Crystal record: Gd2VAsO8 (Pmma)

Gd2VAsO8 was built from GdVO4 (I41/amd) by making a 2 + 2 superlattice of V and As (001) planes.

How was it computed?
Our DFT code relaxed the cell in PBEsol, with our DFT code's soft PAW datasets, plane waves to 420 eV, Gaussian smearing of 0.02 eV. That geometry also served for the hybrid HSE06 (our DFT code).

Computing times, on virtual CPUs of a shared AMD EPYC server
Method | k-points | One run
PBEsol (our DFT code) | 3×3×3 | 1.7 min on 1 CPU
r2SCAN (VASP) | 3×3×3 | not given
HSE06 (our DFT code) | 3×3×3 | 73 s on 6 CPUs
HISS (our DFT code) | 3×3×3 | 94 s on 6 CPUs
One run is the wall time to compute the 24-atom cell from scratch, at fixed geometry with those k-points, plus any analysis of its bands, orbitals and charges, which differs between methods. Semilocal runs correct the energies, forces and stresses of HSE06 (our DFT code) and HISS (our DFT code) for a coarse k-mesh, and a single run's time leaves them out.

PBEsol: Without U the 4f levels lie too near the Fermi level. HSE06: An open 4f shell can settle in one of several states, which need not be the lowest. The HSE06 k-mesh is coarse, which can put its gap about 0.05 eV off. Bulk Gd2VAsO8 (2 + 2 superlattice) was computed with parallel spins. At its relaxed geometry under PBEsol, the lower of two antiparallel starts ends within 15 meV per magnetic atom, so the true order is left open.

Where are the atoms?
data_Gd2VAsO8
_symmetry_space_group_name_H-M 'Pmma'
_symmetry_Int_Tables_number 51
_cell_length_a 7.163
_cell_length_b 7.163
_cell_length_c 6.316
_cell_angle_alpha 90
_cell_angle_beta 90
_cell_angle_gamma 90
loop_
_atom_site_label
_atom_site_fract_x
_atom_site_fract_y
_atom_site_fract_z
O1 0.0668 0 0.7048
O2 0.5692 0.5 0.1977
O3 0.25 0.3192 0.4549
O4 0.25 0.1829 0.0521
As1 0.25 0.5 0.629
V1 0.75 0 0.1211
Gd1 0.25 0 0.3808
Gd2 0.25 0.5 0.1303

What does the calculation predict?
Method | Band gap (eV) | Formation energy (eV/atom) | Spin moment per atom (μB) | Volume per atom (Å³)
PBEsol | 3.31 | −2.745 | 1.17 | 13.50
HSE06 | 4.98 | n/a | 1.17 | n/a

In PBEsol the valence edge is mainly O p; the conduction edge is mainly Gd f and V d.

What is known of its stability?
At 0 K, PBEsol finds no imaginary vibration at the zone centre.